Cubic ScHfCo2 from first principles

This crystal was built from ScHfCo2 (Fm-3m) by rearranging the Sc and Hf atoms into a pattern of space group Pm-3m.

How was it computed?
PBE: plane-wave DFT (VASP), gave the structure
PET-OMat-S: machine-learned potential, relaxed for itself

Computing times, on virtual CPUs of a shared server
Method | k-points | One run
PBE (VASP) | 5×5×5 | 3 min on 12 CPUs
PET-OMat-S | n/a | under 1 s on 1 CPU
One run is the wall time to compute the 16-atom cell from scratch, at fixed geometry with those k-points, plus any analysis of its bands, orbitals and charges, which differs between methods.

Bulk ScHfCo2 (Pm-3m order) was computed with parallel spins. At its relaxed geometry under PBE, one antiparallel start ends within 15 meV per magnetic atom, so the true order is left open. The k-mesh alone can make changes of about 3% in the density of states, so its trend here is hardly resolved.

Where are the atoms?
The crystal is cubic (Pm-3m). Its primitive cell in extended XYZ format, in Å:
16
Lattice="0 -6.3001 0 -6.3001 0 0 0 0 -6.3001" pbc="T T T"
Sc 0 0 0
Sc -3.15 0 -3.15
Sc 0 -3.15 -3.15
Sc 0 0 -3.15
Hf -3.15 -3.15 0
Hf -3.15 -3.15 -3.15
Hf 0 -3.15 0
Hf -3.15 0 0
Co -1.607 -1.607 -1.543
Co -4.693 -1.607 -4.757
Co -1.607 -4.693 -4.757
Co -4.693 -4.693 -1.543
Co -4.693 -4.693 -4.757
Co -1.607 -4.693 -1.543
Co -4.693 -1.607 -1.543
Co -1.607 -1.607 -4.757

What does the calculation predict?
Method | Formation energy (eV/atom) | Spin moment per atom (μB) | Volume per atom (Å³) | Bulk modulus (GPa)
PBE | −0.410 | 0.30 | 15.63 | n/a
PET-OMat-S | −0.409 | n/a | 15.58 | 125

It has no band gap in PBE. With 7×7×7 k-points in place of 5×5×5, PBE gives a spin moment per atom of 0.27 μB. All-electron LDA (VWN) in the program FLEUR disagrees on the spin moment per atom, giving 0.00 μB. PBE in the program Quantum ESPRESSO has no result, as it failed a test of convergence.

What is known of its stability?
At 0 K, PET-OMat-S finds no imaginary vibration at the zone centre. In PBE another ordering, of space group P4/mmm, lies 2 meV/atom lower.